Relaxed structures: Ge2Si3C3Sn2

One point defect at a time was put into Ge2Si3C3Sn2: Ge vacancy (3-fold site); Li interstitial. The perfect cell has 30 atoms. Its lattice was held, and the atoms relaxed.

Ge2Si3C3Sn2 (Cm), relaxed in PBEsol (Quantum ESPRESSO):
{"group": "Cm", "cell": {"a": 6.213, "b": 3.587, "c": 15.026, "beta": 97.92}, "sites": [["C", "2a", 0.0023, 0, 0.0067], ["C", "2a", 0.103, 0.5, 0.809], ["C", "2a", 0.3891, 0, 0.1672], ["Ge", "2a", 0.2054, 0, 0.6161], ["Ge", "2a", 0.2974, 0.5, 0.3926], ["Si", "2a", 0.0611, 0.5, 0.6832], ["Si", "2a", 0.1525, 0, 0.4578], ["Si", "2a", 0.3474, 0, 0.0419], ["Sn", "2a", 0.2389, 0.5, 0.2165], ["Sn", "2a", 0.453, 0.5, 0.859]]}

A neutral Ge vacancy (3-fold site) in Ge2Si3C3Sn2 (Cm), 30-atom cell, relaxed in PBEsol (Quantum ESPRESSO):
29
Lattice="-5.3805 -3.1065 0 5.3805 -3.1065 0 1.7935 1.0355 14.8826" pbc="T T T"
C -1.781 -3.099 0.116
C 1.781 -3.1 0.125
C -0.001 -0.014 0.125
Si 0 -4.104 0.692
Si -1.761 -1.054 0.692
Si 1.757 -1.057 0.692
C -0.002 -4.123 2.54
C -1.778 -1.047 2.54
C 1.777 -1.045 2.54
Sn -3.589 -2.072 3.262
Sn 3.586 -2.072 3.262
Sn -0.001 -2.071 3.49
Ge -3.585 -2.074 5.926
Ge 3.585 -2.068 5.926
Si -1.298 -2.82 6.626
Si 1.305 -2.829 6.629
Si -0.004 -0.561 6.629
Ge -1.778 -3.098 9.021
Ge 1.783 -3.103 9.023
Ge -0.002 -0.011 9.023
Si 0.001 -4.134 10.173
Si -1.786 -1.039 10.173
Si 1.789 -1.038 10.162
C 0 -4.153 12.033
C 3.577 -4.136 12.033
C 1.804 -1.029 12.02
Sn -3.587 -2.074 12.818
Sn 0.003 -2.069 12.803
Sn 3.584 -2.069 12.818

A neutral Li interstitial in Ge2Si3C3Sn2 (Cm), 30-atom cell, relaxed in PBEsol (Quantum ESPRESSO):
31
Lattice="-5.3805 -3.1065 0 5.3805 -3.1065 0 1.7935 1.0355 14.8826" pbc="T T T"
C -1.796 -3.174 0.081
C 1.799 -3.17 0.081
C -0.002 -0.069 0.081
Si -0.002 -4.21 0.573
Si -1.793 -1.1 0.581
Si 1.796 -1.103 0.581
C 0.001 -4.208 2.436
C -1.793 -1.102 2.451
C 1.794 -1.102 2.451
Sn -3.591 -2.134 3.147
Sn 0.001 -2.143 3.147
Sn 3.593 -2.134 3.148
Ge 1.712 -5.198 5.777
Ge -0.001 -2.231 5.777
Ge 3.667 -2.091 5.778
Si -1.903 -3.111 6.774
Si 1.901 -3.111 6.773
Si 0 -0.193 6.774
Li -0.001 -4.209 7.735
Ge -1.822 -3.157 9.163
Ge 1.821 -3.157 9.162
Ge 0 -0.1 9.163
Si 0 -4.209 10.171
Si -1.794 -1.102 10.17
Si 1.793 -1.103 10.17
C 0.001 -4.208 12.028
C -1.794 -1.102 12.034
C 1.794 -1.103 12.034
Sn -3.584 -2.14 12.775
Sn -0.001 -2.134 12.775
Sn 3.585 -2.139 12.775
